Relaxed structures: InGa2AlS6

One point defect at a time was put into InGa2AlS6: S vacancy (site 2 of 2); In-on-Ga antisite (site 1 of 2); Li interstitial. The perfect cell has 30 atoms. Its lattice was held, and the atoms relaxed.

A neutral S vacancy (site 2 of 2) in InGa2AlS6 (R3), 30-atom cell, relaxed in LDA (GPAW):
29
Lattice="-6.1699 0 0 -3.0849 5.3433 0 0 0 -16.6354" pbc="T T T"
Ga -6.194 3.668 -16.205
S -4.097 0.244 -15.229
S -1.218 1.883 -15.206
S -4.046 3.539 -15.242
Ga -6.218 0.128 -13.994
Al -3.154 1.865 -13.701
S -1.885 0.297 -12.474
S -2.418 3.722 -12.475
S -5.046 1.588 -12.397
In -6.245 3.636 -11.891
Ga -3.379 4.586 -10.1
S -6.998 1.846 -9.704
S -6.93 5.002 -9.699
Ga -2.806 1.451 -8.56
Al -6.281 3.431 -8.102
S -4.807 1.9 -7.13
S -2.085 3.249 -6.971
S -5.34 5.282 -6.892
In -6.096 0.047 -6.024
Ga -3.066 1.853 -5.127
S -7.083 1.681 -4.168
S -4.273 0.074 -4.146
S -4.004 3.76 -4.122
Ga -6.151 3.617 -3.031
Al -6.172 0.076 -2.551
S -5.406 1.974 -1.415
S -7.991 3.793 -1.433
S -5.136 5.16 -1.433
In -3.101 1.876 -0.463

A neutral In-on-Ga antisite (site 1 of 2) in InGa2AlS6 (R3), 30-atom cell, relaxed in LDA (GPAW):
30
Lattice="-6.1699 0 0 -3.0849 5.3433 0 0 0 -16.6354" pbc="T T T"
Ga -6.17 3.562 -16.319
S -3.89 0.145 -15.224
S -1.266 1.902 -15.224
S -4.099 3.296 -15.224
In 0 0 -14.239
Al -3.085 1.781 -13.59
S -1.86 0.169 -12.414
S -5.094 1.527 -12.414
S -2.301 3.648 -12.414
In -6.17 3.562 -11.502
Ga 0 0 -10.694
S -7.085 1.915 -9.607
S -4.286 3.593 -9.607
S -7.139 5.178 -9.607
Ga -3.085 1.781 -8.598
Al -6.17 3.562 -8.071
S -2.311 0.127 -6.928
S -4.904 1.938 -6.928
S -2.039 3.278 -6.928
In 0 0 -6.028
Ga -3.085 1.781 -5.174
S -4.288 0.018 -4.115
S -0.956 1.621 -4.115
S -4.011 3.705 -4.115
Ga -6.17 3.562 -3.084
Al 0 0 -2.584
S -5.4 1.897 -1.423
S -7.997 3.728 -1.423
S -5.112 5.062 -1.423
In -3.085 1.781 -0.512

A neutral Li interstitial in InGa2AlS6 (R3), 30-atom cell, relaxed in LDA (GPAW):
31
Lattice="-6.1699 0 0 -3.0849 5.3433 0 0 0 -16.6354" pbc="T T T"
Li 0 0 -16.572
Ga -6.17 3.562 -16.27
S -4.051 0.134 -15.195
S -1.176 1.768 -15.195
S -4.029 3.441 -15.195
Ga 0 0 -13.886
Al -3.085 1.781 -13.688
S -1.878 0.199 -12.431
S -5.058 1.527 -12.431
S -2.319 3.617 -12.431
In -6.17 3.562 -11.535
Ga 0 0 -10.623
S -7.097 1.932 -9.626
S -4.295 3.575 -9.626
S -7.118 5.18 -9.626
Ga -3.085 1.781 -8.604
Al -6.17 3.562 -8.09
S -2.31 0.123 -6.947
S -4.908 1.939 -6.947
S -2.037 3.281 -6.947
In 0 0 -6.075
Ga -3.085 1.781 -5.202
S -7.117 1.65 -4.162
S -4.041 3.698 -4.162
S -7.352 5.338 -4.162
Ga -6.17 3.562 -3.073
Al 0 0 -2.737
S -5.385 1.849 -1.419
S -8.046 3.739 -1.419
S -5.079 5.098 -1.419
In -3.085 1.781 -0.472
